Crystal record: TiCrCo2Sb2 (R3m)

The starting structure is that of NbCoSb (F-43m), with Nb replaced by equal parts of Ti and Cr in one ordered arrangement.

The geometry is from PBEsol (VASP, 500 eV cutoff) under symmetry constraints. Values from the machine-learned potential SevenNet-0 follow a separate relaxation.

Computing times, on virtual CPUs of a shared server
Method | k-points | One run
PBEsol (VASP) | 10×10×10 | 3 min on 4 CPUs
SevenNet-0 | n/a | under 1 s on 1 CPU
One run is the wall time to compute the 6-atom cell from scratch, at fixed geometry with those k-points, plus any analysis of its bands, orbitals and charges, which differs between methods.

The density of states is a broadened average over interpolated bands, and can be 20% or more from the value at the Fermi level itself. Bulk TiCrCo2Sb2 was computed with parallel spins. At its relaxed geometry under PBEsol, one antiparallel start ends about 130 meV per magnetic atom higher, and no other order was tried. The k-mesh alone can make changes of about 3% in the density of states, so its trend here is hardly resolved.

The crystal is trigonal (R3m). Its primitive cell in extended XYZ format, in Å:
6
Lattice="-2.0459 -3.5437 0 -2.0459 3.5437 0 2.0459 1.1812 -6.6651" pbc="T T T"
Ti -2.046 -1.181 -3.326
Cr -2.046 1.181 -6.643
Co -2.046 1.181 -4.166
Co -2.046 -1.181 -0.861
Sb 0 0 -5.033
Sb -2.046 1.181 -1.632

Property | PBEsol | SevenNet-0
Formation energy (eV/atom) | −0.321 | −0.323
Spin moment per atom (μB) | 0.33 | n/a
Volume per atom (Å³) | 16.11 | 17.05
Bulk modulus (GPa) | n/a | 110
Density of states at E_F (states/eV per atom) | 0.56 | n/a

It has no band gap in PBEsol, and the states at the Fermi level are mainly Cr d and Co d.

At 0 K, SevenNet-0 finds no imaginary vibration in a supercell of 24 atoms.